Relaxed structures: Pt3Al

The amount of Zn in Pt3Al was varied, by putting it in place of one Pt atom (site 1 of 3) in cells of 32 and 16 atoms. In each cell the atoms and the lattice relaxed.

Zn substituting for Pt (site 1 of 3) in Pt3Al (P4/mbm), 4.17% Zn, relaxed in r2SCAN (VASP) (doubtful: the cells may differ in a second way, such as a distortion that only some of them made, so their differences needn't come from the stated change):
{"group": "Imm2", "cell": {"a": 7.695, "b": 15.839, "c": 7.731}, "sites": [["Al", "4d", 0, 0.1303, 0.5011], ["Al", "4d", 0, 0.1312, 0.9977], ["Al", "4d", 0, 0.3643, 0.9938], ["Al", "4d", 0, 0.3666, 0.5022], ["Pt", "2a", 0, 0, 0.1886], ["Pt", "2a", 0, 0, 0.8083], ["Pt", "2b", 0, 0.5, 0.8193], ["Pt", "4c", 0.1853, 0.5, 0.502], ["Pt", "4c", 0.1963, 0, 0.5026], ["Pt", "4d", 0, 0.2479, 0.2599], ["Pt", "4d", 0, 0.2492, 0.7386], ["Pt", "8e", 0.2402, 0.2484, 0.9988], ["Pt", "8e", 0.2402, 0.3782, 0.2459], ["Pt", "8e", 0.2498, 0.1226, 0.2505], ["Zn", "2b", 0, 0.5, 0.2066]]}

Zn substituting for Pt (site 1 of 3) in Pt3Al (P4/mbm), 4.17% Zn, relaxed in PBEsol (VASP) (doubtful: the cells may differ in a second way, such as a distortion that only some of them made, so their differences needn't come from the stated change):
{"group": "Imm2", "cell": {"a": 7.643, "b": 15.752, "c": 7.713}, "sites": [["Al", "4d", 0, 0.1289, 0.5012], ["Al", "4d", 0, 0.1295, 0.9978], ["Al", "4d", 0, 0.3664, 0.9943], ["Al", "4d", 0, 0.3671, 0.5028], ["Pt", "2a", 0, 0, 0.1963], ["Pt", "2a", 0, 0, 0.8004], ["Pt", "2b", 0, 0.5, 0.8076], ["Pt", "4c", 0.1917, 0.5, 0.5009], ["Pt", "4c", 0.2049, 0, 0.5031], ["Pt", "4d", 0, 0.2481, 0.2608], ["Pt", "4d", 0, 0.2495, 0.7383], ["Pt", "8e", 0.239, 0.2484, 0.9991], ["Pt", "8e", 0.2413, 0.3776, 0.2465], ["Pt", "8e", 0.2496, 0.123, 0.2504], ["Zn", "2b", 0, 0.5, 0.2137]]}

Zn substituting for Pt (site 1 of 3) in Pt3Al (P4/mbm), 8.33% Zn, relaxed in r2SCAN (VASP) (doubtful: the cells may differ in a second way, such as a distortion that only some of them made, so their differences needn't come from the stated change):
16
Lattice="5.4477 0.0462 0 0.0462 5.4477 0 0 0 7.912" pbc="T T T"
Pt 1.633 1.144 0
Pt 4.388 1.687 0
Zn 1.24 3.94 0
Pt 3.891 4.38 0
Pt 2.671 2.783 1.926
Pt 0.083 5.371 1.926
Al 2.751 0.051 2.067
Al 5.42 2.72 2.103
Pt 4.041 1.34 3.956
Pt 1.319 1.405 3.956
Pt 1.437 4.138 3.956
Pt 4.152 4.066 3.956
Al 2.751 0.051 5.845
Al 5.42 2.72 5.809
Pt 2.671 2.783 5.986
Pt 0.083 5.371 5.986

Zn substituting for Pt (site 1 of 3) in Pt3Al (P4/mbm), 8.33% Zn, relaxed in PBEsol (VASP) (doubtful: the cells may differ in a second way, such as a distortion that only some of them made, so their differences needn't come from the stated change):
16
Lattice="5.4391 0.0663 0 0.0663 5.4391 0 0 0 7.8157" pbc="T T T"
Pt 1.42 1.34 0
Pt 4.142 1.456 0
Zn 1.388 4.074 0
Pt 4.093 4.172 0
Pt 2.689 2.808 1.919
Pt 0.122 5.375 1.919
Al 2.777 0.091 1.995
Al 5.411 2.725 2.004
Pt 1.36 1.388 3.908
Pt 4.079 1.393 3.908
Pt 1.423 4.11 3.908
Pt 4.14 4.113 3.908
Al 2.777 0.091 5.821
Al 5.411 2.725 5.812
Pt 2.689 2.808 5.896
Pt 0.122 5.375 5.896
